Relaxed structures: SnGeO4

In SnGeO4, every Sn atom was replaced by Si or Pb. Each began in the structure of SnGeO4, and the atoms and the lattice relaxed within its symmetry.

SnGeO4 (Pnc2), relaxed in r2SCAN:
{"group": "Pnc2", "cell": {"a": 4.994, "b": 4.553, "c": 5.536}, "sites": [["Ge", "2b", 0.5, 0, 0.836], ["O", "4c", 0.1886, 0.2126, 0.8868], ["O", "4c", 0.3419, 0.7439, 0.6101], ["Sn", "2a", 0, 0, 0.1701]]}

SiGeO4 (Pnc2), relaxed in r2SCAN:
{"group": "Pnc2", "cell": {"a": 4.632, "b": 4.193, "c": 5.176}, "sites": [["Ge", "2b", 0.5, 0, 0.8412], ["O", "4c", 0.1594, 0.2388, 0.8852], ["O", "4c", 0.3182, 0.7221, 0.6175], ["Si", "2a", 0, 0, 0.1535]]}

SiGeO4 (Pnc2), relaxed in PBEsol:
{"group": "Pnc2", "cell": {"a": 4.649, "b": 4.205, "c": 5.19}, "sites": [["Ge", "2b", 0.5, 0, 0.8406], ["O", "4c", 0.1594, 0.2395, 0.8864], ["O", "4c", 0.3175, 0.7223, 0.6166], ["Si", "2a", 0, 0, 0.1535]]}

PbGeO4 (Pnc2), relaxed in r2SCAN:
{"group": "Pnc2", "cell": {"a": 5.058, "b": 4.757, "c": 5.694}, "sites": [["Ge", "2b", 0.5, 0, 0.8164], ["O", "4c", 0.2036, 0.1983, 0.891], ["O", "4c", 0.341, 0.7453, 0.1061], ["Pb", "2a", 0, 0, 0.1894]]}

PbGeO4 (Pnc2), relaxed in PBEsol:
{"group": "Pnc2", "cell": {"a": 5.101, "b": 4.756, "c": 5.667}, "sites": [["Ge", "2b", 0.5, 0, 0.8212], ["O", "4c", 0.2025, 0.1994, 0.8918], ["O", "4c", 0.3422, 0.7458, 0.103], ["Pb", "2a", 0, 0, 0.1892]]}

PbGeO4 (Pnc2), held on the lattice of SnGeO4, relaxed in r2SCAN:
{"group": "Pnc2", "cell": {"a": 4.994, "b": 4.553, "c": 5.536}, "sites": [["Ge", "2b", 0.5, 0, 0.8265], ["O", "4c", 0.2008, 0.2018, 0.8928], ["O", "4c", 0.3444, 0.7436, 0.0984], ["Pb", "2a", 0, 0, 0.191]]}

PbGeO4 (Pnc2), held on the lattice of SnGeO4, relaxed in PBEsol:
{"group": "Pnc2", "cell": {"a": 5.013, "b": 4.564, "c": 5.547}, "sites": [["Ge", "2b", 0.5, 0, 0.8256], ["O", "4c", 0.2017, 0.2033, 0.8952], ["O", "4c", 0.3427, 0.7425, 0.0961], ["Pb", "2a", 0, 0, 0.1919]]}
